Relaxed structures: SnSiO4

In SnSiO4, every Sn atom was replaced by Ti, Ge or Zr. Each began in the structure of SnSiO4, and the atoms and the lattice relaxed within its symmetry.

GeSiO4 (Ima2), unstable to distortion according to a learned potential, relaxed in PBEsol (VASP):
{"group": "Ima2", "cell": {"a": 5.4, "b": 9.19, "c": 9.94}, "sites": [["Ge", "4b", 0.25, 0.1003, 0.3381], ["O", "4a", 0, 0, 0.2807], ["O", "4a", 0, 0, 0.6983], ["O", "4b", 0.25, 0.1406, 0.5083], ["O", "4b", 0.25, 0.2336, 0.7592], ["Si", "4b", 0.25, 0.0915, 0.6655]]}

ZrSiO4 (Ima2), unstable to distortion according to a learned potential, relaxed in PBEsol (VASP):
{"group": "Ima2", "cell": {"a": 5.554, "b": 10.139, "c": 10.806}, "sites": [["O", "4a", 0, 0, 0.2854], ["O", "4a", 0, 0, 0.6914], ["O", "4b", 0.25, 0.1259, 0.5186], ["O", "4b", 0.25, 0.2097, 0.7533], ["Si", "4b", 0.25, 0.0814, 0.6637], ["Zr", "4b", 0.25, 0.119, 0.3376]]}

GeSiO4 (Ima2), held on the lattice of SnSiO4, relaxed in PBEsol (VASP):
{"group": "Ima2", "cell": {"a": 5.539, "b": 9.452, "c": 10.799}, "sites": [["Ge", "4b", 0.25, 0.1077, 0.3475], ["O", "4a", 0, 0, 0.3085], ["O", "4a", 0, 0, 0.6778], ["O", "4b", 0.25, 0.1502, 0.5084], ["O", "4b", 0.25, 0.2351, 0.7523], ["Si", "4b", 0.25, 0.096, 0.6556]]}
